Relaxed structures: Al3Ge

In Al3Ge, a fraction x of the Ge atoms was replaced by Si. Every composition used one cell of 8 atoms with 2 of these sites, and the atoms and the lattice relaxed.

Al3Ge (P63/mmc), relaxed in PBE+D3(BJ) (Quantum ESPRESSO):
{"group": "P6_3/mmc", "cell": {"a": 5.674, "c": 4.739}, "sites": [["Al", "6h", 0.166, 0.332, 0.25], ["Ge", "2d", "1/3", "2/3", 0.75]]}

Al3Ge (P63/mmc), relaxed in TPSS (VASP):
{"group": "P6_3/mmc", "cell": {"a": 5.712, "c": 4.774}, "sites": [["Al", "6h", 0.166, 0.332, 0.25], ["Ge", "2d", "1/3", "2/3", 0.75]]}

Al3Ge (P63/mmc), relaxed in LDA (SIESTA):
{"group": "P6_3/mmc", "cell": {"a": 5.658, "c": 4.74}, "sites": [["Al", "6h", 0.166, 0.3321, 0.25], ["Ge", "2d", "1/3", "2/3", 0.75]]}

Al6SiGe (P-6m2), relaxed in PBE+D3(BJ) (Quantum ESPRESSO):
{"group": "P-6m2", "cell": {"a": 5.609, "c": 4.673}, "sites": [["Al", "3j", 0.166, 0.3319, 0], ["Al", "3k", 0.3367, 0.1684, 0.5], ["Ge", "1d", "1/3", "2/3", 0.5], ["Si", "1e", "2/3", "1/3", 0]]}

Al6SiGe (P-6m2), relaxed in TPSS (VASP):
{"group": "P-6m2", "cell": {"a": 5.647, "c": 4.709}, "sites": [["Al", "3j", 0.1659, 0.3318, 0], ["Al", "3k", 0.3367, 0.1683, 0.5], ["Ge", "1d", "1/3", "2/3", 0.5], ["Si", "1e", "2/3", "1/3", 0]]}

Al6SiGe (P-6m2), relaxed in LDA (SIESTA):
{"group": "P-6m2", "cell": {"a": 5.598, "c": 4.678}, "sites": [["Al", "3j", 0.166, 0.332, 0], ["Al", "3k", 0.3364, 0.1682, 0.5], ["Ge", "1d", "1/3", "2/3", 0.5], ["Si", "1e", "2/3", "1/3", 0]]}

Al3Si (P63/mmc), relaxed in PBE (GPAW):
{"group": "P6_3/mmc", "cell": {"a": 5.629, "c": 4.689}, "sites": [["Al", "6h", 0.1681, 0.3362, 0.25], ["Si", "2d", "1/3", "2/3", 0.75]]}

Al3Si (P63/mmc), relaxed in PBE+D3(BJ) (Quantum ESPRESSO):
{"group": "P6_3/mmc", "cell": {"a": 5.544, "c": 4.605}, "sites": [["Al", "6h", 0.1682, 0.3364, 0.25], ["Si", "2d", "1/3", "2/3", 0.75]]}

Al3Si (P63/mmc), relaxed in TPSS (VASP):
{"group": "P6_3/mmc", "cell": {"a": 5.58, "c": 4.64}, "sites": [["Al", "6h", 0.1682, 0.3363, 0.25], ["Si", "2d", "1/3", "2/3", 0.75]]}

Al3Si (P63/mmc), relaxed in LDA (SIESTA):
{"group": "P6_3/mmc", "cell": {"a": 5.54, "c": 4.617}, "sites": [["Al", "6h", 0.168, 0.336, 0.25], ["Si", "2d", "1/3", "2/3", 0.75]]}
